Relaxed structures: Hf2FeIr

One point defect at a time was put into Hf2FeIr: Fe vacancy; Fe-on-Ir antisite. The perfect cell has 32 atoms. Its lattice was held, and the atoms relaxed.

Hf2FeIr (P4/mmm), spin-polarized, relaxed in r2SCAN:
{"group": "P4/mmm", "cell": {"a": 4.549, "c": 3.23}, "sites": [["Fe", "1a", 0, 0, 0], ["Hf", "2e", 0, 0.5, 0.5], ["Ir", "1c", 0.5, 0.5, 0]]}

Hf2FeIr (P4/mmm), spin-polarized, relaxed in PBEsol:
{"group": "P4/mmm", "cell": {"a": 4.454, "c": 3.264}, "sites": [["Fe", "1a", 0, 0, 0], ["Hf", "2e", 0, 0.5, 0.5], ["Ir", "1c", 0.5, 0.5, 0]]}

Hf2FeIr (P4/mmm), spin-polarized, relaxed in r2SCAN+rVV10:
{"group": "P4/mmm", "cell": {"a": 4.532, "c": 3.22}, "sites": [["Fe", "1a", 0, 0, 0], ["Hf", "2e", 0, 0.5, 0.5], ["Ir", "1c", 0.5, 0.5, 0]]}

A neutral Fe vacancy in Hf2FeIr (P4/mmm), 32-atom cell, spin-polarized, relaxed in r2SCAN:
{"group": "I4/mmm", "cell": {"a": 9.098, "c": 12.92}, "sites": [["Fe", "2b", 0, 0, 0.5], ["Fe", "4c", 0, 0.5, 0], ["Fe", "4d", 0, 0.5, 0.25], ["Fe", "4e", 0, 0, 0.2505], ["Hf", "16n", 0, 0.2479, 0.1239], ["Hf", "16n", 0, 0.2504, 0.3745], ["Ir", "8f", 0.25, 0.25, 0.25], ["Ir", "8h", 0.249, 0.249, 0.5]]}

A neutral Fe vacancy in Hf2FeIr (P4/mmm), 32-atom cell, spin-polarized, relaxed in PBEsol:
{"group": "I4/mmm", "cell": {"a": 8.908, "c": 13.056}, "sites": [["Fe", "2b", 0, 0, 0.5], ["Fe", "4c", 0, 0.5, 0], ["Fe", "4d", 0, 0.5, 0.25], ["Fe", "4e", 0, 0, 0.2528], ["Hf", "16n", 0, 0.2475, 0.1239], ["Hf", "16n", 0, 0.2507, 0.3747], ["Ir", "8f", 0.25, 0.25, 0.25], ["Ir", "8h", 0.2488, 0.2488, 0.5]]}

A neutral Fe vacancy in Hf2FeIr (P4/mmm), 32-atom cell, spin-polarized, relaxed in r2SCAN+rVV10:
{"group": "I4/mmm", "cell": {"a": 9.064, "c": 12.88}, "sites": [["Fe", "2b", 0, 0, 0.5], ["Fe", "4c", 0, 0.5, 0], ["Fe", "4d", 0, 0.5, 0.25], ["Fe", "4e", 0, 0, 0.2507], ["Hf", "16n", 0, 0.2477, 0.1238], ["Hf", "16n", 0, 0.2504, 0.3745], ["Ir", "8f", 0.25, 0.25, 0.25], ["Ir", "8h", 0.2489, 0.2489, 0.5]]}

A neutral Fe-on-Ir antisite in Hf2FeIr (P4/mmm), 32-atom cell, spin-polarized, relaxed in r2SCAN:
{"group": "I4/mmm", "cell": {"a": 9.098, "c": 12.92}, "sites": [["Fe", "2a", 0, 0, 0], ["Fe", "8f", 0.25, 0.25, 0.25], ["Fe", "8h", 0.2492, 0.2492, 0.5], ["Hf", "16n", 0, 0.2467, 0.1232], ["Hf", "16n", 0, 0.251, 0.3747], ["Ir", "2b", 0, 0, 0.5], ["Ir", "4c", 0, 0.5, 0], ["Ir", "4d", 0, 0.5, 0.25], ["Ir", "4e", 0, 0, 0.2505]]}

A neutral Fe-on-Ir antisite in Hf2FeIr (P4/mmm), 32-atom cell, spin-polarized, relaxed in PBEsol:
{"group": "I4/mmm", "cell": {"a": 8.908, "c": 13.056}, "sites": [["Fe", "2a", 0, 0, 0], ["Fe", "8f", 0.25, 0.25, 0.25], ["Fe", "8h", 0.2497, 0.2497, 0.5], ["Hf", "16n", 0, 0.247, 0.1225], ["Hf", "16n", 0, 0.2507, 0.3743], ["Ir", "2b", 0, 0, 0.5], ["Ir", "4c", 0, 0.5, 0], ["Ir", "4d", 0, 0.5, 0.25], ["Ir", "4e", 0, 0, 0.2486]]}

A neutral Fe-on-Ir antisite in Hf2FeIr (P4/mmm), 32-atom cell, spin-polarized, relaxed in r2SCAN+rVV10:
{"group": "I4/mmm", "cell": {"a": 9.064, "c": 12.88}, "sites": [["Fe", "2b", 0, 0, 0.5], ["Fe", "8f", 0.25, 0.25, 0.25], ["Fe", "8h", 0.2492, 0.2492, 0], ["Hf", "16n", 0, 0.2467, 0.3768], ["Hf", "16n", 0, 0.251, 0.1253], ["Ir", "2a", 0, 0, 0], ["Ir", "4c", 0, 0.5, 0], ["Ir", "4d", 0, 0.5, 0.25], ["Ir", "4e", 0, 0, 0.2495]]}
